Computed properties of Ta2W3S8Se2 (Cm)

The starting structure is that of WS2 (R3m), with 1/5 of the S replaced by Se and 2/5 of the W replaced by Ta in one ordered arrangement.

How was it computed?
r2SCAN+D3(BJ): meta-GGA DFT (our DFT code), gave the structure
rVV10: plane-wave DFT (our DFT code), relaxed for itself

Computing times, on virtual CPUs of a shared AMD EPYC server
Method | k-points | One run
r2SCAN+D3(BJ) (our DFT code) | 10×5×2 | 2.6 min on 2 CPUs
r2SCAN+D3(BJ) (VASP) | 10×5×2 | not given
rVV10 (our DFT code) | 10×5×2 | 2.5 min on 1 CPU
r2SCAN (our DFT code) | 10×5×2 | 2.1 min on 1 CPU
HSE06+D3(BJ) (our DFT code) | 10×5×2 | 2.5 min on 6 CPUs
One run is the wall time to compute the 15-atom cell from scratch, at fixed geometry with those k-points, plus any analysis of its bands, orbitals and charges, which differs between methods.

The formation energy's elemental references include the S8 molecule. The density of states is a broadened average over interpolated bands, and can be 20% or more from the value at the Fermi level itself.

Where are the atoms?
The crystal is monoclinic (Cm). Its primitive cell in extended XYZ format, in Å:
15
Lattice="0 -3.2558 0 6.2869 1.6279 0.0875 2.0381 -1.6279 13.98" pbc="T T T"
S 6.11 -1.628 9.611
S 2.879 -3.256 9.087
S 5.691 0 6.908
S 2.511 -1.628 6.366
S 5.306 -1.628 4.081
S 2.041 -3.256 3.542
S 4.839 0 1.193
S 1.66 -1.628 0.661
Se 6.4 -3.256 12.42
Se 3.385 -1.628 11.855
Ta 7.112 -1.628 5.774
Ta 6.656 0 2.787
W 7.896 -1.628 11.206
W 7.51 0 8.501
W 6.273 -1.628 0.107

What does the calculation predict?
Method | Formation energy (eV/atom) | Volume per atom (Å³) | Density of states within 0.4 eV of E_F (states/eV per atom)
r2SCAN+D3(BJ) | −1.037 | 19.04 | 0.22
rVV10 | −0.913 | 19.70 | 0.28

It has no band gap in r2SCAN+D3(BJ).